Relaxed structures: Hf3Sb

Films of Hf3Sb with (0001) faces were cut to different thicknesses. Each has the bulk's composition, and bare surfaces. The in-plane lattice was held at the bulk's, and all atoms relaxed.

The (0001) surface of Hf3Sb (P63/mmc), 5.1 Å film, relaxed in PBE (GPAW):
8
Lattice="6.2274 0 0 -3.1137 5.393 0 0 0 15.5738" pbc="T T F"
Sb 3.114 1.798 6.239
Hf 0 1.808 6.616
Hf -1.548 4.489 6.616
Hf 1.548 4.489 6.616
Hf 1.565 0.904 8.958
Hf 4.662 0.904 8.958
Hf 3.114 3.586 8.958
Sb 0 3.595 9.335

The (0001) surface of Hf3Sb (P63/mmc), 7.7 Å film, relaxed in PBE (GPAW):
12
Lattice="6.2274 0 0 -3.1137 5.393 0 0 0 18.1477" pbc="T T F"
Sb 3.114 1.798 6.297
Hf 0 1.824 6.604
Hf -1.534 4.481 6.604
Hf 1.534 4.481 6.604
Hf 1.537 0.888 9.074
Hf 4.69 0.888 9.074
Sb 0 3.595 9.074
Hf 3.114 3.618 9.074
Hf 0 1.824 11.544
Hf -1.534 4.481 11.544
Hf 1.534 4.481 11.544
Sb 3.114 1.798 11.85

The (0001) surface of Hf3Sb (P63/mmc), 10.3 Å film, relaxed in PBE (GPAW):
16
Lattice="6.2274 0 0 -3.1137 5.393 0 0 0 20.7215" pbc="T T F"
Sb 3.114 1.798 6.254
Hf 0 1.829 6.614
Hf -1.53 4.478 6.614
Hf 1.53 4.478 6.614
Hf 1.542 0.89 8.999
Hf 4.686 0.89 8.999
Hf 3.114 3.613 8.999
Sb 0 3.595 9.186
Sb 3.114 1.798 11.535
Hf 0 1.78 11.723
Hf -1.572 4.503 11.723
Hf 1.572 4.503 11.723
Hf 1.584 0.915 14.107
Hf 4.643 0.915 14.107
Hf 3.114 3.564 14.107
Sb 0 3.595 14.468
